Relaxed structures: MgCd3O4

In MgCd3O4, every Cd atom was replaced by Ca, Zn, Hg or Pb. Each began in the structure of MgCd3O4, and the atoms and the lattice relaxed within its symmetry.

MgCd3O4 (P-43m), relaxed in AM05 (VASP):
{"group": "P-43m", "cell": {"a": 4.952}, "sites": [["Cd", "3c", 0, 0.5, 0.5], ["Mg", "1a", 0, 0, 0], ["O", "4e", 0.2319, 0.2319, 0.2319]]}

MgCd3O4 (P-43m), relaxed in GAM (VASP):
{"group": "P-43m", "cell": {"a": 5.052}, "sites": [["Cd", "3c", 0, 0.5, 0.5], ["Mg", "1a", 0, 0, 0], ["O", "4e", 0.2299, 0.2299, 0.2299]]}

MgCd3O4 (P-43m), relaxed in HISS (our DFT code):
{"group": "P-43m", "cell": {"a": 4.912}, "sites": [["Cd", "3c", 0, 0.5, 0.5], ["Mg", "1a", 0, 0, 0], ["O", "4e", 0.2331, 0.2331, 0.2331]]}

MgCd3O4 (P-43m), relaxed in PBEsol+D3 (SIESTA):
{"group": "P-43m", "cell": {"a": 4.941}, "sites": [["Cd", "3c", 0, 0.5, 0.5], ["Mg", "1a", 0, 0, 0], ["O", "4e", 0.2328, 0.2328, 0.2328]]}

MgCa3O4 (P-43m), relaxed in r2SCAN (our DFT code):
{"group": "P-43m", "cell": {"a": 5.047}, "sites": [["Ca", "3c", 0, 0.5, 0.5], ["Mg", "1a", 0, 0, 0], ["O", "4e", 0.2323, 0.2323, 0.2323]]}

MgCa3O4 (P-43m), relaxed in PBEsol (our DFT code):
{"group": "P-43m", "cell": {"a": 5.027}, "sites": [["Ca", "3c", 0, 0.5, 0.5], ["Mg", "1a", 0, 0, 0], ["O", "4e", 0.2336, 0.2336, 0.2336]]}

MgCa3O4 (P-43m), relaxed in AM05 (VASP):
{"group": "P-43m", "cell": {"a": 5.039}, "sites": [["Ca", "3c", 0, 0.5, 0.5], ["Mg", "1a", 0, 0, 0], ["O", "4e", 0.2336, 0.2336, 0.2336]]}

MgCa3O4 (P-43m), relaxed in GAM (VASP):
{"group": "P-43m", "cell": {"a": 5.106}, "sites": [["Ca", "3c", 0, 0.5, 0.5], ["Mg", "1a", 0, 0, 0], ["O", "4e", 0.2325, 0.2325, 0.2325]]}

MgCa3O4 (P-43m), relaxed in HSE06 (our DFT code):
{"group": "P-43m", "cell": {"a": 5.049}, "sites": [["Ca", "3c", 0, 0.5, 0.5], ["Mg", "1a", 0, 0, 0], ["O", "4e", 0.2327, 0.2327, 0.2327]]}

MgCa3O4 (P-43m), relaxed in HISS (our DFT code):
{"group": "P-43m", "cell": {"a": 5.039}, "sites": [["Ca", "3c", 0, 0.5, 0.5], ["Mg", "1a", 0, 0, 0], ["O", "4e", 0.2324, 0.2324, 0.2324]]}

MgZn3O4 (P-43m), relaxed in AM05 (VASP):
{"group": "P-43m", "cell": {"a": 4.567}, "sites": [["Mg", "1a", 0, 0, 0], ["O", "4e", 0.249, 0.249, 0.249], ["Zn", "3c", 0, 0.5, 0.5]]}

MgZn3O4 (P-43m), relaxed in GAM (VASP):
{"group": "P-43m", "cell": {"a": 4.661}, "sites": [["Mg", "1a", 0, 0, 0], ["O", "4e", 0.2465, 0.2465, 0.2465], ["Zn", "3c", 0, 0.5, 0.5]]}

MgZn3O4 (P-43m), relaxed in HSE06 (our DFT code):
{"group": "P-43m", "cell": {"a": 4.566}, "sites": [["Mg", "1a", 0, 0, 0], ["O", "4e", 0.2484, 0.2484, 0.2484], ["Zn", "3c", 0, 0.5, 0.5]]}

MgZn3O4 (P-43m), relaxed in HISS (our DFT code):
{"group": "P-43m", "cell": {"a": 4.539}, "sites": [["Mg", "1a", 0, 0, 0], ["O", "4e", 0.2491, 0.2491, 0.2491], ["Zn", "3c", 0, 0.5, 0.5]]}

MgHg3O4 (P-43m), relaxed in PBEsol (our DFT code):
{"group": "P-43m", "cell": {"a": 5.031}, "sites": [["Hg", "3c", 0, 0.5, 0.5], ["Mg", "1a", 0, 0, 0], ["O", "4e", 0.2272, 0.2272, 0.2272]]}

MgHg3O4 (P-43m), relaxed in AM05 (VASP):
{"group": "P-43m", "cell": {"a": 5.057}, "sites": [["Hg", "3c", 0, 0.5, 0.5], ["Mg", "1a", 0, 0, 0], ["O", "4e", 0.2267, 0.2267, 0.2267]]}

MgHg3O4 (P-43m), relaxed in GAM (VASP):
{"group": "P-43m", "cell": {"a": 5.176}, "sites": [["Hg", "3c", 0, 0.5, 0.5], ["Mg", "1a", 0, 0, 0], ["O", "4e", 0.2238, 0.2238, 0.2238]]}

MgHg3O4 (P-43m), relaxed in HSE06 (our DFT code):
{"group": "P-43m", "cell": {"a": 5.036}, "sites": [["Hg", "3c", 0, 0.5, 0.5], ["Mg", "1a", 0, 0, 0], ["O", "4e", 0.2272, 0.2272, 0.2272]]}

MgHg3O4 (P-43m), relaxed in HISS (our DFT code):
{"group": "P-43m", "cell": {"a": 5.002}, "sites": [["Hg", "3c", 0, 0.5, 0.5], ["Mg", "1a", 0, 0, 0], ["O", "4e", 0.2282, 0.2282, 0.2282]]}

MgPb3O4 (P-43m), unstable to distortion according to a learned potential, relaxed in PBEsol (our DFT code):
{"group": "P-43m", "cell": {"a": 5.314}, "sites": [["Mg", "1a", 0, 0, 0], ["O", "4e", 0.2205, 0.2205, 0.2205], ["Pb", "3c", 0, 0.5, 0.5]]}

MgPb3O4 (P-43m), unstable to distortion according to a learned potential, relaxed in AM05 (VASP):
{"group": "P-43m", "cell": {"a": 5.322}, "sites": [["Mg", "1a", 0, 0, 0], ["O", "4e", 0.2208, 0.2208, 0.2208], ["Pb", "3c", 0, 0.5, 0.5]]}

MgPb3O4 (P-43m), unstable to distortion according to a learned potential, relaxed in GAM (VASP):
{"group": "P-43m", "cell": {"a": 5.444}, "sites": [["Mg", "1a", 0, 0, 0], ["O", "4e", 0.2185, 0.2185, 0.2185], ["Pb", "3c", 0, 0.5, 0.5]]}

MgPb3O4 (P-43m), unstable to distortion according to a learned potential, relaxed in HSE06 (our DFT code):
{"group": "P-43m", "cell": {"a": 5.334}, "sites": [["Mg", "1a", 0, 0, 0], ["O", "4e", 0.2201, 0.2201, 0.2201], ["Pb", "3c", 0, 0.5, 0.5]]}

MgPb3O4 (P-43m), unstable to distortion according to a learned potential, relaxed in HISS (our DFT code):
{"group": "P-43m", "cell": {"a": 5.31}, "sites": [["Mg", "1a", 0, 0, 0], ["O", "4e", 0.2204, 0.2204, 0.2204], ["Pb", "3c", 0, 0.5, 0.5]]}

MgPb3O4 (P-43m), unstable to distortion according to a learned potential, relaxed in PBEsol+D3 (SIESTA):
{"group": "P-43m", "cell": {"a": 5.344}, "sites": [["Mg", "1a", 0, 0, 0], ["O", "4e", 0.2203, 0.2203, 0.2203], ["Pb", "3c", 0, 0.5, 0.5]]}

MgCa3O4 (P-43m), held on the lattice of MgCd3O4, relaxed in r2SCAN (our DFT code):
{"group": "P-43m", "cell": {"a": 4.938}, "sites": [["Ca", "3c", 0, 0.5, 0.5], ["Mg", "1a", 0, 0, 0], ["O", "4e", 0.2316, 0.2316, 0.2316]]}

MgCa3O4 (P-43m), held on the lattice of MgCd3O4, relaxed in PBEsol (our DFT code):
{"group": "P-43m", "cell": {"a": 4.926}, "sites": [["Ca", "3c", 0, 0.5, 0.5], ["Mg", "1a", 0, 0, 0], ["O", "4e", 0.2329, 0.2329, 0.2329]]}

MgCa3O4 (P-43m), held on the lattice of MgCd3O4, relaxed in AM05 (VASP):
{"group": "P-43m", "cell": {"a": 4.952}, "sites": [["Ca", "3c", 0, 0.5, 0.5], ["Mg", "1a", 0, 0, 0], ["O", "4e", 0.2331, 0.2331, 0.2331]]}

MgCa3O4 (P-43m), held on the lattice of MgCd3O4, relaxed in GAM (VASP):
{"group": "P-43m", "cell": {"a": 5.053}, "sites": [["Ca", "3c", 0, 0.5, 0.5], ["Mg", "1a", 0, 0, 0], ["O", "4e", 0.2322, 0.2322, 0.2322]]}

MgCa3O4 (P-43m), held on the lattice of MgCd3O4, relaxed in HSE06 (our DFT code):
{"group": "P-43m", "cell": {"a": 4.94}, "sites": [["Ca", "3c", 0, 0.5, 0.5], ["Mg", "1a", 0, 0, 0], ["O", "4e", 0.232, 0.232, 0.232]]}

MgCa3O4 (P-43m), held on the lattice of MgCd3O4, relaxed in HISS (our DFT code):
{"group": "P-43m", "cell": {"a": 4.912}, "sites": [["Ca", "3c", 0, 0.5, 0.5], ["Mg", "1a", 0, 0, 0], ["O", "4e", 0.2316, 0.2316, 0.2316]]}
